Crystal record: BaAg2GeSi (I4mm)

BaAg2GeSi was built from SrAg2GeSi (I4mm) by replacing Sr by Ba.

Method
PBEsol: plane-wave DFT (VASP), gave the structure
PET-OMat-S: machine-learned potential, relaxed for itself
r2SCAN: meta-GGA DFT (VASP), relaxed for itself

Computing times, on virtual CPUs of a shared AMD EPYC server
Method | k-points | One run
PBEsol (VASP) | 9×9×9 | 74 s on 2 CPUs
r2SCAN (VASP) | 9×9×9 | 2.4 min on 2 CPUs
PET-OMat-S | n/a | under 1 s on 1 CPU
One run is the wall time to compute the 5-atom cell from scratch, at fixed geometry with those k-points, plus any analysis of its bands, orbitals and charges, which differs between methods.

The density of states is a broadened average over interpolated bands, and can be 20% or more from the value at the Fermi level itself.

Structure
data_BaAg2GeSi
_symmetry_space_group_name_H-M 'I4mm'
_symmetry_Int_Tables_number 107
_cell_length_a 4.527
_cell_length_b 4.527
_cell_length_c 10.47
_cell_angle_alpha 90
_cell_angle_beta 90
_cell_angle_gamma 90
loop_
_atom_site_label
_atom_site_fract_x
_atom_site_fract_y
_atom_site_fract_z
Si1 0 0 0.3787
Ge1 0 0 0.6132
Ba1 0 0 0.0008
Ag1 0 0.5 0.2537

Stability
At 0 K, PET-OMat-S finds no imaginary vibration in a supercell of 40 atoms.

Properties
Property | PBEsol | PET-OMat-S | r2SCAN
Formation energy (eV/atom) | −0.348 | −0.298 | −0.316
Volume per atom (Å³) | 21.46 | 22.85 | 22.33
Bulk modulus (GPa) | n/a | 57 | n/a
Density of states at E_F (states/eV per atom) | 0.36 | n/a | 0.35

It has no band gap in PBEsol. Local-orbital vdW-DF2 in the program SIESTA disagrees on the volume per atom, giving 25.73 Å³.